Relaxed structures: In2GaAs3

One point defect at a time was put into In2GaAs3: As vacancy (next to 3 Ga and 1 In); H interstitial. The perfect cell has 24 atoms. Its lattice was held, and the atoms relaxed.

A neutral As vacancy (next to 3 Ga and 1 In) in In2GaAs3 (P3m1), 24-atom cell, relaxed in r2SCAN (VASP):
23
Lattice="8.4407 0 0 -4.2203 7.3098 0 0 0 10.3448" pbc="T T T"
In 2.107 3.613 0.014
As -2.113 3.678 2.539
As 0.105 0.012 2.639
As 4.108 0.012 2.639
As 2.107 3.321 2.672
In 6.327 1.184 3.363
In 0.102 4.825 3.393
In 4.112 4.825 3.393
In 2.107 0.979 4.254
As 6.327 1.194 6.071
As 0.02 4.908 6.07
As 4.193 4.908 6.07
Ga -2.113 6.18 6.619
Ga -0.226 2.597 6.895
Ga 4.44 2.597 6.895
Ga 2.107 6.064 6.98
As -2.113 6.172 9.154
As -0.002 2.441 9.315
As 4.216 2.441 9.315
As 2.107 6.087 9.458
In -2.113 3.746 10.222
In 0.049 0.006 10.321
In 4.165 0.006 10.321

A neutral As vacancy (next to 3 Ga and 1 In) in In2GaAs3 (P3m1), 24-atom cell, relaxed in PBE (VASP):
23
Lattice="8.553 0 0 -4.2765 7.4071 0 0 0 10.495" pbc="T T T"
In 2.135 3.677 0.011
As -2.142 3.722 2.581
As 0.11 0.011 2.668
As 4.16 0.011 2.668
As 2.135 3.362 2.7
In 6.411 1.191 3.398
In 0.107 4.889 3.431
In 4.163 4.889 3.431
In 2.135 0.991 4.3
As 6.411 1.204 6.155
As 0.017 4.971 6.153
As 4.253 4.971 6.153
Ga -2.142 6.262 6.72
Ga -0.279 2.655 7.024
Ga 4.549 2.655 7.024
Ga 2.135 6.132 7.076
As -2.142 6.251 9.297
As -0.001 2.473 9.467
As 4.271 2.473 9.467
As 2.135 6.172 9.583
In -2.142 3.796 10.38
In -4.231 7.404 10.468
In -0.053 7.404 10.468

A neutral H interstitial in In2GaAs3 (P3m1), 24-atom cell, relaxed in r2SCAN (VASP):
25
Lattice="8.4407 0 0 -4.2203 7.3098 0 0 0 10.3448" pbc="T T T"
As 2.053 3.599 2.523
As 6.335 3.641 2.581
As 0.033 7.306 2.608
As 4.23 7.287 2.581
In 4.166 4.819 3.402
In 2.129 1.186 3.516
In 6.358 1.212 3.537
In 0.001 4.871 3.516
As 3.855 4.64 6.02
As 6.348 1.206 6.167
As 2.136 1.254 6.158
As 0.063 4.844 6.158
H 5.208 5.421 6.445
Ga 4.236 2.349 6.924
Ga 0.01 2.42 6.914
Ga 2.062 6.115 6.924
Ga -1.749 6.277 7.011
As 0.013 2.421 9.346
As 4.249 2.434 9.362
As -2.052 6.102 9.411
As 2.142 6.084 9.362
In 0.03 0.001 10.293
In 4.281 0.012 10.336
In -2.075 3.647 10.293
In 2.119 3.637 10.251

A neutral H interstitial in In2GaAs3 (P3m1), 24-atom cell, relaxed in PBE (VASP):
25
Lattice="8.553 0 0 -4.2765 7.4071 0 0 0 10.495" pbc="T T T"
As 2.092 3.654 2.568
As 6.421 3.683 2.61
As 0.036 7.405 2.636
As 4.282 7.389 2.61
In 4.237 4.893 3.445
In 2.157 1.199 3.548
In -0.002 4.937 3.548
In 6.441 1.227 3.587
As 3.925 4.712 6.109
As 2.151 1.271 6.231
As 0.058 4.897 6.231
As 6.427 1.219 6.255
H 5.245 5.475 6.586
Ga -0.001 2.446 7.016
Ga 4.289 2.368 7.025
Ga 2.076 6.199 7.025
Ga -1.701 6.402 7.146
As 0.016 2.456 9.485
As 4.299 2.464 9.499
As 2.165 6.16 9.499
As -2.087 6.179 9.559
In 0.018 0.005 10.438
In -2.105 3.683 10.438
In 2.148 3.686 10.411
In 4.339 0.013 10.483
